Relaxed structures: CaB2PtO6

The amount of Si in CaB2PtO6 was varied, by putting it in place of one B atom in cells of 40 and 20 atoms. In each cell the atoms and the lattice relaxed.

CaB2PtO6 (R-3), relaxed in revTPSS (VASP):
{"group": "R-3", "cell": {"a": 4.821, "c": 16.142}, "sites": [["B", "6c", 0, 0, 0.2337], ["Ca", "3a", 0, 0, 0], ["O", "18f", 0.0242, 0.2983, 0.2392], ["Pt", "3b", 0, 0, 0.5]]}

Si substituting for B in CaB2PtO6 (R-3), 12.5% Si, spin-polarized, relaxed in PBE (VASP):
{"group": "R3", "cell": {"a": 9.761, "c": 16.255}, "sites": [["B", "3a", 0, 0, 0.2395], ["B", "9b", 0.0021, 0.5015, 0.7644], ["B", "9b", 0.1648, 0.8209, 0.5647], ["Ca", "3a", 0, 0, 0.0089], ["Ca", "9b", 0.1697, 0.3397, 0.3337], ["O", "9b", 0.0163, 0.3134, 0.0887], ["O", "9b", 0.02, 0.8305, 0.0979], ["O", "9b", 0.0268, 0.8627, 0.759], ["O", "9b", 0.0299, 0.6759, 0.5746], ["O", "9b", 0.0414, 0.206, 0.5744], ["O", "9b", 0.1467, 0.0095, 0.2429], ["O", "9b", 0.1731, 0.0215, 0.8888], ["O", "9b", 0.1737, 0.6988, 0.0931], ["Pt", "3a", 0, 0, 0.5012], ["Pt", "9b", 0.1701, 0.3419, 0.8323], ["Si", "3a", 0, 0, 0.8068]]}

Si substituting for B in CaB2PtO6 (R-3), 25% Si, spin-polarized, relaxed in PBE (VASP):
20
Lattice="2.4736 4.2843 0 -4.9471 0 0 0 2.8562 10.733" pbc="T T T"
O -0.957 1.532 1.483
O -3.321 2.689 1.483
O -0.668 4.348 1.483
Si -2.474 1.428 2.061
Pt 0 2.856 2.736
B -2.474 4.284 3.724
O -4.128 1.139 3.764
O -1.897 3.005 3.764
O 1.077 4.424 3.764
Ca 0 5.712 5.506
B 0 2.856 6.943
O -3.569 3.011 6.85
O -0.823 3.972 6.85
O 1.919 5.87 6.85
Pt -2.474 4.284 8.041
B 0 5.712 9.128
O -1.895 2.691 9.198
O 0.804 4.58 9.198
O -1.383 5.582 9.198
Ca 0 2.856 10.671

Si substituting for B in CaB2PtO6 (R-3), 25% Si, spin-polarized, relaxed in revTPSS (VASP):
20
Lattice="2.454 4.2505 0 -4.908 0 0 0 2.8336 10.7017" pbc="T T T"
O -0.966 1.524 1.491
O -3.291 2.652 1.491
O -0.652 4.325 1.491
Si -2.454 1.417 2.187
Pt 0 2.834 2.715
B -2.454 4.25 3.643
O -4.032 1.103 3.702
O -1.937 2.94 3.702
O 1.061 4.458 3.702
Ca 0 5.667 5.513
O -3.532 2.987 6.832
O -0.821 3.949 6.832
O 1.899 5.816 6.832
B 0 2.834 6.939
Pt -2.454 4.25 8.027
B 0 5.667 9.094
O -1.856 2.67 9.165
O 0.786 4.523 9.165
O -1.384 5.559 9.165
Ca 0 2.834 10.68
